Relaxed structures: GeSi2N4

In GeSi2N4, a fraction x of the Ge atoms was replaced by Hf. Every composition used one cell of 14 atoms with 2 of these sites, and the atoms and the lattice relaxed.

GeSi2N4 (I-42d), relaxed in PBEsol (VASP):
{"group": "I-42d", "cell": {"a": 6.543, "c": 6.635}, "sites": [["Ge", "4a", 0, 0, 0], ["N", "16e", 0.0352, 0.7293, 0.4094], ["Si", "8d", 0.1167, 0.25, 0.625]]}

HfSi2N4 (I-42d), relaxed in PBEsol (VASP):
{"group": "I-42d", "cell": {"a": 7.073, "c": 5.76}, "sites": [["Hf", "4a", 0, 0, 0], ["N", "16e", 0.0444, 0.7214, 0.8824], ["Si", "8d", 0.0884, 0.25, 0.625]]}
